Crystal record: Fe6AlGe (P-6m2)

The starting structure is a calculated one from the Alexandria database (agm003771418).

How was it computed?
PBEsol: plane-wave DFT (our DFT code), gave the structure
HSE06: hybrid DFT (our DFT code), at the PBEsol geometry
r2SCAN: meta-GGA DFT (GPAW), relaxed for itself
HISS: hybrid DFT (our DFT code), at the PBEsol geometry

Computing times, on virtual CPUs of a shared AMD EPYC server
Method | k-points | One run
PBEsol (our DFT code) | 9×9×10 | 1.9 min on 1 CPU
r2SCAN (GPAW) | 9×9×10 | not given
HSE06 (our DFT code) | 7×7×8 | 87 s on 12 CPUs
HISS (our DFT code) | 7×7×8 | 1.8 min on 12 CPUs
One run is the wall time to compute the 8-atom cell from scratch, at fixed geometry with those k-points, plus any analysis of its bands, orbitals and charges, which differs between methods.

HSE06 tends to make a metal's bands too wide and its moments too large, so a GGA is often nearer to measurement. HISS tends to make a metal's bands too wide and its moments too large, so a GGA is often nearer to measurement. HISS is a doubly range-separated hybrid on PBE, with exact exchange only at middle range. The density of states is a broadened average over interpolated bands, and can be 20% or more from the value at the Fermi level itself. The spins were started parallel.

Where are the atoms?
The crystal is hexagonal (P-6m2). Its primitive cell in extended XYZ format, in Å:
8
Lattice="5.0799 0 0 -2.5399 4.3993 0 0 0 4.123" pbc="T T T"
Al 0 0 0
Fe 1.314 2.174 0
Fe 3.766 2.174 0
Fe 2.54 0.051 0
Fe 3.767 0.758 2.062
Fe 1.313 0.758 2.062
Fe 2.54 2.883 2.062
Ge 0 2.933 2.062

What does the calculation predict?
Formation energy (eV/atom): PBEsol gives −0.151, r2SCAN gives −0.088
Spin moment per atom (μB): PBEsol gives 1.55, HSE06 gives 1.98, r2SCAN gives 1.89, HISS gives 2.10
Volume per atom (Å³): PBEsol gives 11.52, r2SCAN gives 12.36
Bulk modulus (GPa): PBEsol gives 182
Density of states at E_F (states/eV per atom): PBEsol gives 0.72, HSE06 gives 0.30, r2SCAN gives 0.52, HISS gives 0.27
Shear modulus (GPa): PBEsol gives 72
Debye temperature from elasticity (K): PBEsol gives 449
Highest phonon at Γ (cm⁻¹): PBEsol gives 368

It has no band gap in PBEsol, and the states at the Fermi level are mainly Fe d. It has none in HSE06 or HISS either. All-electron LDA (VWN) in the program FLEUR disagrees on the density of states at E_F, giving 0.95 states/eV per atom.

What is known of its stability?
At 0 K, PBEsol finds no imaginary vibration at the zone centre.